Relaxed structures: Tl2BiSbSe4

Films of Tl2BiSbSe4 with (010) faces were cut to different thicknesses. Each has the bulk's composition, and bare surfaces. Indices refer to the conventional cell of the ordered crystal (C2/m). On the hexagonal axes of the simpler crystal in which Sb and Bi aren't told apart, (010) is of the type {11-20}. The in-plane lattice was held at the bulk's, and all atoms relaxed.

The (010) surface of Tl2BiSbSe4 (C2/m), 4.2 Å film, relaxed in PBEsol (VASP):
16
Lattice="7.2704 0.0001 0 -2.4183 14.7467 0 0 0 15.0992" pbc="T T F"
Tl 4.863 3.581 6.281
Tl -0.011 11.166 6.281
Bi 2.426 7.373 6.634
Se -0.021 5.728 6.69
Se 4.873 9.019 6.69
Sb 0 0 6.813
Se 2.348 1.685 6.85
Se 2.504 13.061 6.85
Se 3.713 5.688 8.249
Se 1.139 9.059 8.249
Sb -1.209 7.373 8.286
Se 6.083 1.645 8.409
Se -1.23 13.102 8.409
Bi 3.635 0 8.465
Tl 1.198 3.792 8.818
Tl 3.654 10.955 8.818

The (010) surface of Tl2BiSbSe4 (C2/m), 6.3 Å film, relaxed in PBEsol (VASP):
24
Lattice="7.2704 0.0001 0 -2.4183 14.7467 0 0 0 17.1984" pbc="T T F"
Tl 4.92 3.64 6.463
Tl -0.068 11.107 6.463
Sb 0 0 6.594
Se 2.285 1.604 6.584
Se 0.053 5.767 6.645
Bi 2.426 7.373 6.61
Se 4.799 8.98 6.645
Se 2.568 13.143 6.584
Bi 3.635 0 8.599
Se 6.155 1.539 8.599
Tl 1.278 3.661 8.599
Se 3.662 5.746 8.599
Sb -1.209 7.373 8.599
Se 1.19 9.001 8.599
Tl 3.574 11.086 8.599
Se -1.303 13.208 8.599
Sb 0 0 10.605
Se 2.285 1.604 10.615
Se 0.053 5.767 10.554
Bi 2.426 7.373 10.588
Se 4.799 8.98 10.554
Se 2.568 13.143 10.615
Tl 4.92 3.64 10.735
Tl -0.068 11.107 10.735

The (010) surface of Tl2BiSbSe4 (C2/m), 8.4 Å film, relaxed in PBEsol (VASP):
32
Lattice="7.2704 0.0001 0 -2.4183 14.7467 0 0 0 19.2976" pbc="T T F"
Tl 4.827 3.608 6.331
Tl 0.025 11.139 6.331
Se -0.016 5.731 6.605
Bi 2.426 7.373 6.648
Se 4.868 9.016 6.605
Sb 0 0 6.727
Se 2.34 1.675 6.655
Se 2.512 13.072 6.655
Sb -1.209 7.373 8.287
Bi 3.635 0 8.39
Se 6.091 1.635 8.391
Se 3.68 5.719 8.365
Se 1.173 9.028 8.365
Se -1.239 13.111 8.391
Tl 1.21 3.716 8.619
Tl 3.642 11.031 8.619
Tl 4.852 3.658 10.678
Tl 0.001 11.089 10.678
Se 2.382 1.654 10.933
Se -0.03 5.738 10.906
Bi 2.426 7.373 10.907
Se 4.882 9.009 10.906
Se 2.47 13.092 10.933
Sb 0 0 11.011
Bi 3.635 0 12.65
Se 3.721 5.698 12.643
Sb -1.209 7.373 12.571
Se 1.131 9.048 12.643
Se 6.078 1.643 12.692
Se -1.225 13.104 12.692
Tl 1.234 3.766 12.966
Tl 3.618 10.981 12.966

The (010) surface of Tl2BiSbSe4 (C2/m), 10.5 Å film, relaxed in PBEsol (VASP):
40
Lattice="7.2704 0.0001 0 -2.4183 14.7467 0 0 0 21.3967" pbc="T T F"
Tl 4.824 3.608 6.451
Tl 0.029 11.139 6.451
Se 2.317 1.604 6.557
Se 0.002 5.791 6.604
Se 4.851 8.956 6.604
Se 2.535 13.142 6.557
Sb 0 0 6.73
Bi 2.426 7.373 6.703
Bi 3.635 0 8.478
Sb -1.209 7.373 8.466
Se 6.116 1.61 8.561
Tl 1.239 3.713 8.56
Se 3.682 5.723 8.554
Se 1.171 9.023 8.554
Tl 3.613 11.033 8.56
Se -1.264 13.136 8.561
Sb 0 0 10.698
Se 2.371 1.599 10.698
Tl 4.892 3.689 10.698
Se -0.025 5.731 10.698
Bi 2.426 7.373 10.698
Se 4.877 9.016 10.698
Tl -0.04 11.058 10.698
Se 2.481 13.148 10.698
Se 6.116 1.61 12.836
Tl 1.239 3.713 12.837
Se 3.682 5.723 12.843
Se 1.171 9.023 12.843
Tl 3.613 11.033 12.837
Se -1.264 13.136 12.836
Bi 3.635 0 12.919
Sb -1.209 7.373 12.931
Sb 0 0 14.667
Bi 2.426 7.373 14.694
Se 2.317 1.604 14.839
Se 0.002 5.791 14.793
Se 4.851 8.956 14.793
Se 2.535 13.142 14.839
Tl 4.824 3.608 14.946
Tl 0.029 11.139 14.946
